Crystal record: Li2MgCd (P63/mmc)

Li2MgCd was modelled from Na2MgPb (P63/mmc) by replacing Na by Li, then replacing Pb by Cd.

Structure relaxed by PBEsol in the program VASP. Relaxed separately: the machine-learned potential PET-MAD-S 1.6, r2SCAN (VASP) and PBE (GPAW).

Computing times, on virtual CPUs of a shared server
Method | k-points | One run
PBEsol (VASP) | 8×8×4 | not given
PBE (GPAW) | 8×8×4 | 1.7 min on 2 CPUs
r2SCAN (VASP) | 8×8×4 | not given
PET-MAD-S 1.6 | n/a | under 1 s on 1 CPU
One run is the wall time to compute the 8-atom cell from scratch, at fixed geometry with those k-points, plus any analysis of its bands, orbitals and charges, which differs between methods.

A machine-learned potential finds that this structure, once disturbed, distorts and gains at least 47 meV per atom. The density of states is a broadened average over interpolated bands, and can be 20% or more from the value at the Fermi level itself.

The crystal is hexagonal, P63/mmc (No. 194), with a = 4.833 Å, c = 8.214 Å. Its sites are Li 4f (2/3, 1/3, 0.084); Mg 2b (0, 0, 1/4); Cd 2c (1/3, 2/3, 1/4).

Formation energy (eV/atom): PBEsol gives −0.088, PET-MAD-S 1.6 gives −0.100, r2SCAN gives −0.085, PBE gives −0.095
Volume per atom (Å³): PBEsol gives 20.77, PET-MAD-S 1.6 gives 21.04, r2SCAN gives 21.28, PBE gives 21.53
Bulk modulus (GPa): PET-MAD-S 1.6 gives 28
Density of states at E_F (states/eV per atom): PBEsol gives 0.46, r2SCAN gives 0.43, PBE gives 0.47
Highest phonon at Γ (cm⁻¹): PBEsol gives 381, PET-MAD-S 1.6 gives 375

It has no band gap in PBEsol.

At 0 K, PBEsol finds it unstable, with imaginary vibration at the zone centre (down to 42i cm⁻¹).